Relaxed structures: ScAuSn

Films of ScAuSn with (110) faces were cut to different thicknesses. Each has the bulk's composition, and bare surfaces. The in-plane lattice was held at the bulk's, and all atoms relaxed.

The (110) surface of ScAuSn (F-43m), 4.6 Å film, relaxed in PBE (GPAW):
6
Lattice="6.5065 0 0 0 4.6008 0 0 0 15.3026" pbc="T T F"
Sn 3.193 2.3 6.364
Au 4.941 0 6.466
Sc 0 2.3 6.797
Sc 3.253 0 8.506
Au 1.688 2.3 8.836
Sn 6.446 0 8.939

The (110) surface of ScAuSn (F-43m), 6.9 Å film, relaxed in PBE (GPAW):
9
Lattice="6.5065 0 0 0 4.6008 0 0 0 17.6052" pbc="T T F"
Sn 3.147 2.3 6.227
Au 4.846 0 6.524
Sc 6.492 2.3 6.62
Sn 0.087 0 8.803
Sc 3.346 0 8.803
Au 1.755 2.3 8.803
Sc 6.492 2.3 10.985
Au 4.846 0 11.081
Sn 3.147 2.3 11.378

The (110) surface of ScAuSn (F-43m), 9.2 Å film, relaxed in PBE (GPAW):
12
Lattice="6.5065 0 0 0 4.6008 0 0 0 19.9078" pbc="T T F"
Sn 3.126 2.3 6.242
Au 4.813 0 6.564
Sc 6.499 2.3 6.633
Sn 0.069 0 8.774
Sc 3.309 0 8.792
Au 1.704 2.3 8.817
Au 4.957 0 11.091
Sc 0.056 2.3 11.115
Sn 3.322 2.3 11.134
Sc 3.246 0 13.275
Au 1.559 2.3 13.343
Sn 6.379 0 13.666

The (110) surface of ScAuSn (F-43m), 11.5 Å film, relaxed in PBE (GPAW):
15
Lattice="6.5065 0 0 0 4.6008 0 0 0 22.2104" pbc="T T F"
Sn 3.103 2.3 6.222
Au 4.795 0 6.574
Sc 6.478 2.3 6.607
Sn 0.065 0 8.778
Sc 3.303 0 8.808
Au 1.688 2.3 8.795
Au 4.951 0 11.105
Sc 0.053 2.3 11.105
Sn 3.303 2.3 11.105
Sn 0.065 0 13.433
Sc 3.303 0 13.402
Au 1.688 2.3 13.415
Au 4.795 0 15.637
Sc 6.478 2.3 15.604
Sn 3.103 2.3 15.989
